Computed properties of YScAl4N6 (Pm)

This crystal was modelled from YSc5N6 (P2/m; itself made from ScN by substitution) by replacing 80% of the Sc by Al in an ordered pattern.

We optimised the atoms and lattice with plane-wave PBEsol in Quantum ESPRESSO, keeping the symmetry. We then ran the hybrid HSE06 (VASP) on the result. For comparison we relaxed it with the machine-learned potential PET-MAD-S 1.6+D3(BJ).

Computing times, on virtual CPUs of a shared server
Method | k-points | One run
PBEsol (Quantum ESPRESSO) | 5×8×3 | 3.1 min on 1 CPU
mBJ (VASP) | 5×8×3 | not given
HSE06 (VASP) | 3×5×2 | not given
PET-MAD-S 1.6+D3(BJ) | n/a | under 1 s on 1 CPU
One run is the wall time to compute the 12-atom cell from scratch, at fixed geometry with those k-points, plus any analysis of its bands, orbitals and charges, which differs between methods.

The crystal is monoclinic (Pm). Its primitive cell in fractional coordinates:
a, b, c = 5.261, 3.047, 7.446 Å; α, β, γ = 90°, 90.16°, 90°
N 0.4922 0 0.5111
N 0.0149 0.5 0.5056
N 0.8213 0 0.1761
N 0.6438 0.5 0.8214
N 0.3411 0.5 0.1728
N 0.1841 0 0.8095
Al 0.8294 0 0.6609
Al 0.3349 0.5 0.6646
Al 0.1712 0 0.3424
Al 0.5012 0 0.0003
Sc 0.6642 0.5 0.3435
Y 0.0017 0.5 0.9918

Method | Band gap (eV) | Formation energy (eV/atom) | Volume per atom (Å³) | Bulk modulus (GPa)
PBEsol | 1.22 | −1.356 | 9.95 | n/a
HSE06 | 2.47 | n/a | n/a | n/a
PET-MAD-S 1.6+D3(BJ) | n/a | −1.531 | 9.96 | 124

In PBEsol the gap is direct; the valence edge is mainly N p; the conduction edge is mainly Y d and Sc d. PBE in the program VASP has no result, as its relaxation didn't settle in 14 steps.

At 0 K, PET-MAD-S 1.6+D3(BJ) finds no imaginary vibration in a supercell of 48 atoms. Its PBEsol energy of mixing from YSc5N6 and YAl5N6 in the P2/m structure is +83 meV/atom.